Crystal record: Al8N4AsP3 (Cm)

This crystal was derived from B2NP (Pmn21; itself made from BN by substitution) by replacing B by Al, then replacing 25% of the P by As in an ordered pattern.

How was it computed?
We optimised the atoms and lattice with plane-wave r2SCAN in VASP, keeping the symmetry. We then ran the hybrid HSE06 (VASP) on the result. For comparison we relaxed it with PBEsol (VASP).

Computing times, on virtual CPUs of a shared Intel Xeon server
Method | k-points | One run
r2SCAN (VASP) | 6×6×6 | 4.8 min on 4 CPUs
PBEsol (VASP) | 6×6×6 | 3.2 min on 2 CPUs
HLE17 (VASP) | 6×6×6 | 4.7 min on 4 CPUs
HSE06 (VASP) | 6×6×6 | 35 min on 16 CPUs
HSE03 (VASP) | 3×3×3 | 4.4 min on 16 CPUs
One run is the wall time to compute the 16-atom cell from scratch, at fixed geometry with those k-points, plus any analysis of its bands, orbitals and charges, which differs between methods. HSE06 (VASP) takes its exact exchange from every second k-point along each axis.

The formation energy's elemental references include orthorhombic P.

Where are the atoms?
The crystal is monoclinic (Cm). Its primitive cell in POSCAR format:
Al8N4AsP3
1.0
-3.4385 -0.002 -5.552
3.4385 -0.002 -5.552
3.4385 -6.2084 -0.0022
Al N As P
8 4 1 3
Direct
0.255 0.711 0.0457
0.7567 0.2093 0.0457
0.7105 0.7517 0.9588
0.2123 0.2569 0.9554
0.8434 0.2143 0.6291
0.3349 0.7066 0.6283
0.2009 0.3385 0.3683
0.7068 0.8326 0.3683
0.0896 0.523 0.0685
0.5916 0.0211 0.0685
0.5203 0.5889 0.9315
0.0249 0.0923 0.9326
0.6184 0.0122 0.6062
0.1137 0.5114 0.6023
0.0113 0.1143 0.3954
0.5097 0.6159 0.3954

What is known of its stability?
At 0 K, the machine-learned potential SevenNet-l3i5 finds no imaginary vibration in a supercell of 64 atoms.

What does the calculation predict?
Band gap (eV): r2SCAN gives 0.40, HSE06 gives 0.75, PBEsol gives 0.00
Formation energy (eV/atom): r2SCAN gives −0.880, PBEsol gives −0.752
Volume per atom (Å³): r2SCAN gives 14.82, PBEsol gives 14.75

In r2SCAN the gap is direct in this ordered cell; the valence edge is mainly P p and As p; the conduction edge is mainly N s and Al s.